Relaxed structures: Y5Ir3

In Y5Ir3, one Y atom in 20 (14-fold site) was replaced by Ca or Hf. All runs used one cell of 32 atoms, in which the atoms and the lattice relaxed.

Y5Ir3 (P63/mcm), relaxed in r2SCAN+rVV10:
{"group": "P6_3/mcm", "cell": {"a": 8.281, "c": 6.213}, "sites": [["Ir", "6g", 0, 0.389, 0.75], ["Y", "4d", "1/3", "2/3", 0], ["Y", "6g", 0, 0.2614, 0.25]]}

Y5Ir3 (P63/mcm), relaxed in HSE12s:
{"group": "P6_3/mcm", "cell": {"a": 8.294, "c": 6.257}, "sites": [["Ir", "6g", 0, 0.3899, 0.25], ["Y", "4d", "1/3", "2/3", 0], ["Y", "6g", 0, 0.2622, 0.75]]}

Ca substituting for Y (14-fold site) in Y5Ir3 (P63/mcm), 1 in 20, relaxed in r2SCAN:
{"group": "P312", "cell": {"a": 8.313, "c": 12.502}, "sites": [["Ca", "1c", "1/3", "2/3", 0], ["Ir", "6l", 0.0012, 0.3894, 0.375], ["Ir", "6l", 0.3872, 0.0057, 0.8697], ["Y", "1d", "1/3", "2/3", 0.5], ["Y", "1e", "2/3", "1/3", 0], ["Y", "1f", "2/3", "1/3", 0.5], ["Y", "2h", "1/3", "2/3", 0.2488], ["Y", "2i", "2/3", "1/3", 0.2507], ["Y", "6l", 0.0007, 0.2639, 0.1238], ["Y", "6l", 0.2631, 0.0003, 0.6258]]}

Ca substituting for Y (14-fold site) in Y5Ir3 (P63/mcm), 1 in 20, relaxed in PBEsol:
{"group": "P312", "cell": {"a": 8.243, "c": 12.276}, "sites": [["Ca", "1c", "1/3", "2/3", 0], ["Ir", "6l", 0.0012, 0.3913, 0.3752], ["Ir", "6l", 0.3893, 0.0055, 0.8699], ["Y", "1d", "1/3", "2/3", 0.5], ["Y", "1e", "2/3", "1/3", 0], ["Y", "1f", "2/3", "1/3", 0.5], ["Y", "2h", "1/3", "2/3", 0.2485], ["Y", "2i", "2/3", "1/3", 0.2509], ["Y", "6l", 0.0008, 0.2622, 0.1238], ["Y", "6l", 0.2611, 0.0002, 0.6257]]}

Ca substituting for Y (14-fold site) in Y5Ir3 (P63/mcm), 1 in 20, relaxed in r2SCAN+rVV10:
{"group": "P312", "cell": {"a": 8.286, "c": 12.412}, "sites": [["Ca", "1c", "1/3", "2/3", 0], ["Ir", "6l", 0.0012, 0.39, 0.375], ["Ir", "6l", 0.3881, 0.0055, 0.8701], ["Y", "1d", "1/3", "2/3", 0.5], ["Y", "1e", "2/3", "1/3", 0], ["Y", "1f", "2/3", "1/3", 0.5], ["Y", "2h", "1/3", "2/3", 0.2486], ["Y", "2i", "2/3", "1/3", 0.2508], ["Y", "6l", 0.0008, 0.263, 0.1237], ["Y", "6l", 0.2621, 0.0003, 0.6257]]}

Ca substituting for Y (14-fold site) in Y5Ir3 (P63/mcm), 1 in 20, relaxed in HSE06:
{"group": "P312", "cell": {"a": 8.306, "c": 12.499}, "sites": [["Ca", "1c", "1/3", "2/3", 0], ["Ir", "6l", 0.0014, 0.3907, 0.3745], ["Ir", "6l", 0.3884, 0.0063, 0.8684], ["Y", "1d", "1/3", "2/3", 0.5], ["Y", "1e", "2/3", "1/3", 0], ["Y", "1f", "2/3", "1/3", 0.5], ["Y", "2h", "1/3", "2/3", 0.2492], ["Y", "2i", "2/3", "1/3", 0.2509], ["Y", "6l", 0.0005, 0.2634, 0.1241], ["Y", "6l", 0.2632, 0.0004, 0.6258]]}

Hf substituting for Y (14-fold site) in Y5Ir3 (P63/mcm), 1 in 20, relaxed in r2SCAN:
{"group": "P312", "cell": {"a": 8.287, "c": 12.468}, "sites": [["Hf", "1c", "1/3", "2/3", 0], ["Ir", "6l", 0.0105, 0.4004, 0.8878], ["Ir", "6l", 0.3885, 0.001, 0.3752], ["Y", "1d", "1/3", "2/3", 0.5], ["Y", "1e", "2/3", "1/3", 0], ["Y", "1f", "2/3", "1/3", 0.5], ["Y", "2h", "1/3", "2/3", 0.2472], ["Y", "2i", "2/3", "1/3", 0.2481], ["Y", "6l", 0.0002, 0.2617, 0.6248], ["Y", "6l", 0.0016, 0.2628, 0.124]]}

Hf substituting for Y (14-fold site) in Y5Ir3 (P63/mcm), 1 in 20, relaxed in PBEsol:
{"group": "P312", "cell": {"a": 8.214, "c": 12.241}, "sites": [["Hf", "1c", "1/3", "2/3", 0], ["Ir", "6l", 0.0097, 0.4016, 0.8868], ["Ir", "6l", 0.391, 0.001, 0.3748], ["Y", "1d", "1/3", "2/3", 0.5], ["Y", "1e", "2/3", "1/3", 0], ["Y", "1f", "2/3", "1/3", 0.5], ["Y", "2h", "1/3", "2/3", 0.2477], ["Y", "2i", "2/3", "1/3", 0.2481], ["Y", "6l", 0.0002, 0.2586, 0.625], ["Y", "6l", 0.0011, 0.2592, 0.1243]]}

Hf substituting for Y (14-fold site) in Y5Ir3 (P63/mcm), 1 in 20, relaxed in r2SCAN+rVV10:
{"group": "P312", "cell": {"a": 8.258, "c": 12.379}, "sites": [["Hf", "1c", "1/3", "2/3", 0], ["Ir", "6l", 0.0102, 0.4009, 0.8872], ["Ir", "6l", 0.3896, 0.001, 0.375], ["Y", "1d", "1/3", "2/3", 0.5], ["Y", "1e", "2/3", "1/3", 0], ["Y", "1f", "2/3", "1/3", 0.5], ["Y", "2h", "1/3", "2/3", 0.2474], ["Y", "2i", "2/3", "1/3", 0.248], ["Y", "6l", 0.0002, 0.2602, 0.625], ["Y", "6l", 0.0014, 0.2611, 0.1242]]}

Hf substituting for Y (14-fold site) in Y5Ir3 (P63/mcm), 1 in 20, relaxed in HSE06:
{"group": "P312", "cell": {"a": 8.289, "c": 12.451}, "sites": [["Hf", "1c", "1/3", "2/3", 0], ["Ir", "6l", 0.0105, 0.401, 0.8887], ["Ir", "6l", 0.3894, 0.001, 0.3766], ["Y", "1d", "1/3", "2/3", 0.5], ["Y", "1e", "2/3", "1/3", 0], ["Y", "1f", "2/3", "1/3", 0.5], ["Y", "2h", "1/3", "2/3", 0.247], ["Y", "2i", "2/3", "1/3", 0.2481], ["Y", "6l", 0.0001, 0.2621, 0.6245], ["Y", "6l", 0.0021, 0.2642, 0.124]]}

Hf substituting for Y (14-fold site) in Y5Ir3 (P63/mcm), 1 in 20, relaxed in HSE12s:
{"group": "P312", "cell": {"a": 8.279, "c": 12.475}, "sites": [["Hf", "1c", "1/3", "2/3", 0], ["Ir", "6l", 0.0107, 0.4018, 0.8894], ["Ir", "6l", 0.3901, 0.0011, 0.377], ["Y", "1d", "1/3", "2/3", 0.5], ["Y", "1e", "2/3", "1/3", 0], ["Y", "1f", "2/3", "1/3", 0.5], ["Y", "2h", "1/3", "2/3", 0.247], ["Y", "2i", "2/3", "1/3", 0.2482], ["Y", "6l", 0.0001, 0.2615, 0.6245], ["Y", "6l", 0.0024, 0.2639, 0.1241]]}
